Relaxed structures: Ti2IrNiCu2Al2

In Ti2IrNiCu2Al2, every Ti atom was replaced by Mo, Ag or W. Each began in the structure of Ti2IrNiCu2Al2, and the atoms and the lattice relaxed within its symmetry.

Mo2IrNiCu2Al2 (P-4m2), relaxed in PBEsol:
{"group": "P-4m2", "cell": {"a": 4.005, "c": 6.637}, "sites": [["Al", "2g", 0, 0.5, 0.7614], ["Cu", "1b", 0.5, 0.5, 0], ["Cu", "1d", 0, 0, 0.5], ["Ir", "1c", 0.5, 0.5, 0.5], ["Mo", "2g", 0, 0.5, 0.2428], ["Ni", "1a", 0, 0, 0]]}

Ag2IrNiCu2Al2 (P-4m2), relaxed in PBEsol:
{"group": "P-4m2", "cell": {"a": 3.86, "c": 7.249}, "sites": [["Ag", "2g", 0, 0.5, 0.2361], ["Al", "2g", 0, 0.5, 0.7468], ["Cu", "1b", 0.5, 0.5, 0], ["Cu", "1d", 0, 0, 0.5], ["Ir", "1c", 0.5, 0.5, 0.5], ["Ni", "1a", 0, 0, 0]]}

W2IrNiCu2Al2 (P-4m2), relaxed in PBEsol:
{"group": "P-4m2", "cell": {"a": 4.04, "c": 6.557}, "sites": [["Al", "2g", 0, 0.5, 0.7629], ["Cu", "1b", 0.5, 0.5, 0], ["Cu", "1d", 0, 0, 0.5], ["Ir", "1c", 0.5, 0.5, 0.5], ["Ni", "1a", 0, 0, 0], ["W", "2g", 0, 0.5, 0.2428]]}

W2IrNiCu2Al2 (P-4m2), held on the lattice of Ti2IrNiCu2Al2, relaxed in r2SCAN:
{"group": "P-4m2", "cell": {"a": 4.231, "c": 6.001}, "sites": [["Al", "2g", 0, 0.5, 0.7621], ["Cu", "1b", 0.5, 0.5, 0], ["Cu", "1d", 0, 0, 0.5], ["Ir", "1c", 0.5, 0.5, 0.5], ["Ni", "1a", 0, 0, 0], ["W", "2g", 0, 0.5, 0.2439]]}

W2IrNiCu2Al2 (P-4m2), held on the lattice of Ti2IrNiCu2Al2, relaxed in PBEsol:
{"group": "P-4m2", "cell": {"a": 4.213, "c": 5.984}, "sites": [["Al", "2g", 0, 0.5, 0.7622], ["Cu", "1b", 0.5, 0.5, 0], ["Cu", "1d", 0, 0, 0.5], ["Ir", "1c", 0.5, 0.5, 0.5], ["Ni", "1a", 0, 0, 0], ["W", "2g", 0, 0.5, 0.244]]}
